Relaxed structures: Hf5ZrAl2N2

One point defect at a time was put into Hf5ZrAl2N2: Hf vacancy (site 2 of 5); Zr-on-Hf antisite (site 3 of 5). The perfect cell has 30 atoms. Its lattice was held, and the atoms relaxed.

A neutral Hf vacancy (site 2 of 5) in Hf5ZrAl2N2 (Cm), 30-atom cell, relaxed in PBEsol (Quantum ESPRESSO):
29
Lattice="5.6612 -4.9457 -0.0015 -5.6612 -4.9457 0.0015 0.0024 0 -8.8233" pbc="T T T"
N -5.595 -4.946 -8.805
Hf 1.425 -4.946 -8.554
Hf 1.47 -8.216 -8.429
Hf 1.47 -1.675 -8.429
Hf -0.464 -6.624 -6.589
Al 2.804 -6.448 -6.569
Al -2.768 -4.946 -6.59
Hf 5.241 -4.946 -6.629
Al 2.804 -3.443 -6.569
Hf -0.464 -3.268 -6.589
Hf 1.427 -8.234 -4.762
Hf 1.427 -1.658 -4.762
N -0.079 -6.677 -4.403
N -0.079 -3.214 -4.403
N 0.001 0 -4.414
Hf -1.328 -4.946 -4.085
Hf -1.476 -8.3 -4.034
Hf -1.476 -1.592 -4.034
Hf 0.488 -6.634 -2.251
Hf 0.488 -3.257 -2.251
Al -2.861 -6.587 -2.228
Hf -5.174 -4.946 -2.2
Al 2.773 -4.946 -2.204
Al -2.861 -3.305 -2.228
Zr -1.432 -8.255 -0.369
Zr -1.448 -4.946 -0.375
Zr -1.432 -1.637 -0.369
N 0.027 -6.593 -0.019
N 0.027 -3.298 -0.019

A neutral Zr-on-Hf antisite (site 3 of 5) in Hf5ZrAl2N2 (Cm), 30-atom cell, relaxed in PBEsol (Quantum ESPRESSO):
30
Lattice="5.6612 -4.9457 -0.0015 -5.6612 -4.9457 0.0015 0.0024 0 -8.8233" pbc="T T T"
N 0.021 -6.611 -8.815
N -5.63 -4.946 -8.813
N 0.021 -3.281 -8.815
Hf 1.446 -8.247 -8.454
Hf 1.446 -1.645 -8.454
Zr 1.456 -4.946 -8.446
Hf -0.479 -6.597 -6.619
Al 2.866 -6.601 -6.605
Al -2.797 -4.946 -6.609
Hf 5.175 -4.946 -6.62
Hf -0.479 -3.294 -6.619
Al 2.866 -3.29 -6.605
Hf 1.44 -8.244 -4.778
Hf 1.44 -4.946 -4.779
Hf 1.44 -1.648 -4.778
N -0.004 -6.594 -4.41
N 5.656 -4.946 -4.414
N -0.004 -3.298 -4.41
Hf -1.447 -8.243 -4.047
Hf -1.447 -4.946 -4.047
Hf -1.447 -1.649 -4.047
Al -2.869 -6.593 -2.215
Hf 0.485 -6.597 -2.204
Hf -5.175 -4.946 -2.206
Al 2.791 -4.946 -2.226
Al -2.869 -3.299 -2.215
Hf 0.485 -3.294 -2.204
Zr -1.452 -8.247 -0.379
Zr -1.443 -4.946 -0.373
Zr -1.452 -1.644 -0.379
